Relaxed structures: Ti8PbGe3

Hydrostatic pressure was applied to Ti8PbGe3. The atoms and the lattice relaxed at each pressure.

Ti8PbGe3 (Imm2), relaxed in r2SCAN+SOC:
{"group": "Imm2", "cell": {"a": 4.564, "b": 10.881, "c": 7.926}, "sites": [["Ge", "2a", 0, 0, 0.671], ["Ge", "4d", 0, 0.2494, 0.3334], ["Pb", "2b", 0, 0.5, 0.6642], ["Ti", "2a", 0, 0, 0.3481], ["Ti", "2b", 0, 0.5, 0.3221], ["Ti", "4d", 0, 0.1277, 0.9951], ["Ti", "4d", 0, 0.2389, 0.6663], ["Ti", "4d", 0, 0.3731, 0.0025]]}

Ti8PbGe3 (Imm2), relaxed in HSE06:
{"group": "Imm2", "cell": {"a": 4.551, "b": 10.856, "c": 7.897}, "sites": [["Ge", "2a", 0, 0, 0.671], ["Ge", "4d", 0, 0.2494, 0.3337], ["Pb", "2b", 0, 0.5, 0.6644], ["Ti", "2a", 0, 0, 0.3483], ["Ti", "2b", 0, 0.5, 0.3227], ["Ti", "4d", 0, 0.1268, 0.9942], ["Ti", "4d", 0, 0.2393, 0.6669], ["Ti", "4d", 0, 0.3726, 0.002]]}

Ti8PbGe3 (Imm2), at 2.5 GPa, relaxed in r2SCAN:
{"group": "Imm2", "cell": {"a": 4.542, "b": 10.814, "c": 7.886}, "sites": [["Ge", "2a", 0, 0, 0.6711], ["Ge", "4d", 0, 0.2494, 0.3335], ["Pb", "2b", 0, 0.5, 0.6641], ["Ti", "2a", 0, 0, 0.3485], ["Ti", "2b", 0, 0.5, 0.3217], ["Ti", "4d", 0, 0.1278, 0.9951], ["Ti", "4d", 0, 0.2388, 0.6664], ["Ti", "4d", 0, 0.373, 0.0024]]}

Ti8PbGe3 (Imm2), at 2.5 GPa, relaxed in PBEsol:
{"group": "Imm2", "cell": {"a": 4.507, "b": 10.719, "c": 7.83}, "sites": [["Ge", "2a", 0, 0, 0.6716], ["Ge", "4d", 0, 0.2495, 0.3334], ["Pb", "2b", 0, 0.5, 0.6639], ["Ti", "2a", 0, 0, 0.3493], ["Ti", "2b", 0, 0.5, 0.3212], ["Ti", "4d", 0, 0.128, 0.9951], ["Ti", "4d", 0, 0.2386, 0.6663], ["Ti", "4d", 0, 0.3728, 0.0022]]}

Ti8PbGe3 (Imm2), at 2.5 GPa, relaxed in r2SCAN+SOC:
{"group": "Imm2", "cell": {"a": 4.538, "b": 10.811, "c": 7.88}, "sites": [["Ge", "2a", 0, 0, 0.671], ["Ge", "4d", 0, 0.2494, 0.3334], ["Pb", "2b", 0, 0.5, 0.6642], ["Ti", "2a", 0, 0, 0.348], ["Ti", "2b", 0, 0.5, 0.3221], ["Ti", "4d", 0, 0.1278, 0.9952], ["Ti", "4d", 0, 0.2392, 0.6663], ["Ti", "4d", 0, 0.3731, 0.0025]]}

Ti8PbGe3 (Imm2), at 2.5 GPa, relaxed in HSE06:
{"group": "Imm2", "cell": {"a": 4.526, "b": 10.789, "c": 7.851}, "sites": [["Ge", "2a", 0, 0, 0.6711], ["Ge", "4d", 0, 0.2494, 0.3336], ["Pb", "2b", 0, 0.5, 0.6644], ["Ti", "2a", 0, 0, 0.3481], ["Ti", "2b", 0, 0.5, 0.3226], ["Ti", "4d", 0, 0.1269, 0.9944], ["Ti", "4d", 0, 0.2395, 0.6669], ["Ti", "4d", 0, 0.3725, 0.002]]}

Ti8PbGe3 (Imm2), at 5 GPa, relaxed in r2SCAN:
{"group": "Imm2", "cell": {"a": 4.517, "b": 10.749, "c": 7.843}, "sites": [["Ge", "2a", 0, 0, 0.6711], ["Ge", "4d", 0, 0.2494, 0.3334], ["Pb", "2b", 0, 0.5, 0.6641], ["Ti", "2a", 0, 0, 0.3483], ["Ti", "2b", 0, 0.5, 0.3218], ["Ti", "4d", 0, 0.1278, 0.9952], ["Ti", "4d", 0, 0.239, 0.6663], ["Ti", "4d", 0, 0.3729, 0.0024]]}

Ti8PbGe3 (Imm2), at 5 GPa, relaxed in PBEsol:
{"group": "Imm2", "cell": {"a": 4.484, "b": 10.656, "c": 7.788}, "sites": [["Ge", "2a", 0, 0, 0.6716], ["Ge", "4d", 0, 0.2494, 0.3334], ["Pb", "2b", 0, 0.5, 0.6639], ["Ti", "2a", 0, 0, 0.3491], ["Ti", "2b", 0, 0.5, 0.3213], ["Ti", "4d", 0, 0.128, 0.9952], ["Ti", "4d", 0, 0.2388, 0.6662], ["Ti", "4d", 0, 0.3728, 0.0023]]}

Ti8PbGe3 (Imm2), at 5 GPa, relaxed in r2SCAN+SOC:
{"group": "Imm2", "cell": {"a": 4.514, "b": 10.745, "c": 7.837}, "sites": [["Ge", "2a", 0, 0, 0.671], ["Ge", "4d", 0, 0.2494, 0.3333], ["Pb", "2b", 0, 0.5, 0.6642], ["Ti", "2a", 0, 0, 0.3478], ["Ti", "2b", 0, 0.5, 0.3221], ["Ti", "4d", 0, 0.1278, 0.9954], ["Ti", "4d", 0, 0.2394, 0.6663], ["Ti", "4d", 0, 0.3731, 0.0025]]}

Ti8PbGe3 (Imm2), at 5 GPa, relaxed in HSE06:
{"group": "Imm2", "cell": {"a": 4.503, "b": 10.727, "c": 7.811}, "sites": [["Ge", "2a", 0, 0, 0.6711], ["Ge", "4d", 0, 0.2493, 0.3335], ["Pb", "2b", 0, 0.5, 0.6644], ["Ti", "2a", 0, 0, 0.3479], ["Ti", "2b", 0, 0.5, 0.3227], ["Ti", "4d", 0, 0.127, 0.9947], ["Ti", "4d", 0, 0.2397, 0.6668], ["Ti", "4d", 0, 0.3726, 0.002]]}

Ti8PbGe3 (Imm2), at 7.5 GPa, relaxed in r2SCAN:
{"group": "Imm2", "cell": {"a": 4.495, "b": 10.689, "c": 7.803}, "sites": [["Ge", "2a", 0, 0, 0.6711], ["Ge", "4d", 0, 0.2494, 0.3334], ["Pb", "2b", 0, 0.5, 0.6641], ["Ti", "2a", 0, 0, 0.3482], ["Ti", "2b", 0, 0.5, 0.3218], ["Ti", "4d", 0, 0.1279, 0.9953], ["Ti", "4d", 0, 0.2392, 0.6663], ["Ti", "4d", 0, 0.3729, 0.0024]]}

Ti8PbGe3 (Imm2), at 7.5 GPa, relaxed in PBEsol:
{"group": "Imm2", "cell": {"a": 4.461, "b": 10.597, "c": 7.749}, "sites": [["Ge", "2a", 0, 0, 0.6715], ["Ge", "4d", 0, 0.2494, 0.3334], ["Pb", "2b", 0, 0.5, 0.6638], ["Ti", "2a", 0, 0, 0.3489], ["Ti", "2b", 0, 0.5, 0.3211], ["Ti", "4d", 0, 0.128, 0.9953], ["Ti", "4d", 0, 0.239, 0.6663], ["Ti", "4d", 0, 0.3728, 0.0024]]}

Ti8PbGe3 (Imm2), at 7.5 GPa, relaxed in r2SCAN+SOC:
{"group": "Imm2", "cell": {"a": 4.492, "b": 10.684, "c": 7.798}, "sites": [["Ge", "2a", 0, 0, 0.671], ["Ge", "4d", 0, 0.2494, 0.3333], ["Pb", "2b", 0, 0.5, 0.6642], ["Ti", "2a", 0, 0, 0.3477], ["Ti", "2b", 0, 0.5, 0.3221], ["Ti", "4d", 0, 0.1278, 0.9955], ["Ti", "4d", 0, 0.2395, 0.6662], ["Ti", "4d", 0, 0.373, 0.0025]]}

Ti8PbGe3 (Imm2), at 7.5 GPa, relaxed in HSE06:
{"group": "Imm2", "cell": {"a": 4.48, "b": 10.669, "c": 7.775}, "sites": [["Ge", "2a", 0, 0, 0.671], ["Ge", "4d", 0, 0.2493, 0.3334], ["Pb", "2b", 0, 0.5, 0.6643], ["Ti", "2a", 0, 0, 0.3477], ["Ti", "2b", 0, 0.5, 0.3227], ["Ti", "4d", 0, 0.1271, 0.9949], ["Ti", "4d", 0, 0.2398, 0.6667], ["Ti", "4d", 0, 0.3727, 0.0021]]}
